Ca4ZnTe4S (Immm)

Ca4ZnTe4S was built from Ca4MgS5 (Immm) by replacing 80% of the S by Te in an ordered pattern, then replacing Mg by Zn.

HSE06: hybrid DFT (VASP), gave the structure
G0W0@r2SCAN: many-body GW (VASP), at the HSE06 geometry
r2SCAN: meta-GGA DFT (VASP), relaxed for itself
PET-MAD-S 1.6: machine-learned potential, relaxed for itself

Computing times, on virtual CPUs of a shared Intel Xeon server
Method | k-points | One run
HSE06 (VASP) | 3×3×3 | 5.4 min on 12 CPUs
r2SCAN (VASP) | 6×6×6 | 3.5 min on 8 CPUs
MS1 (VASP) | 6×6×6 | 9.5 min on 4 CPUs
G0W0@r2SCAN (VASP) | 2×2×2 | 5.9 min on 12 CPUs
evGW0@r2SCAN (VASP) | 2×2×2 | 13 min on 16 CPUs
PET-MAD-S 1.6 | n/a | under 1 s on 1 CPU
One run is the wall time to compute the 10-atom cell from scratch, at fixed geometry with those k-points, plus any analysis of its bands, orbitals and charges, which differs between methods. Semilocal runs correct the energies, forces and stresses of HSE06 (VASP) for a coarse k-mesh, and a single run's time leaves them out.

A machine-learned potential finds that this structure, once disturbed, distorts and gains at least 42 meV per atom. The G0W0@r2SCAN gap is rough, as its basis and k-mesh aren't fully converged. Spin-orbit coupling is left out of the properties listed below, though the crystal holds Te. The formation energy's elemental references include the S8 molecule. The HSE06 k-mesh is coarse, which can put its gap about 0.1 eV off.

The crystal is orthorhombic, Immm (No. 71), with a = 4.227 Å, b = 6.344 Å, c = 21.786 Å. Its sites are Zn 2a (0, 0, 0); S 2d (0, 1/2, 0); Te 4j (1/2, 0, 0.0868), 4j (0, 1/2, 0.1956); Ca 4i (0, 0, 0.1989), 4i (0, 0, 0.4148). Zn has 4 Te at 2.84 Å.

Band gap (eV): HSE06 gives 1.59, G0W0@r2SCAN gives 1.87, r2SCAN gives 1.21
Formation energy (eV/atom): HSE06 gives −1.543, r2SCAN gives −1.612, PET-MAD-S 1.6 gives −1.644
Volume per atom (Å³): HSE06 gives 29.21, r2SCAN gives 29.26, PET-MAD-S 1.6 gives 29.15
Bulk modulus (GPa): PET-MAD-S 1.6 gives 44
Harmonic-mean electron mass (m_e): r2SCAN gives 1.160
Harmonic-mean hole mass (m_e): r2SCAN gives 0.41

In HSE06 the gap is indirect. The self-consistent evGW0@r2SCAN in the program VASP gives a band gap of 1.99 eV.

At 0 K, PET-MAD-S 1.6 finds it unstable, with imaginary vibration at the zone centre (down to 132i cm⁻¹).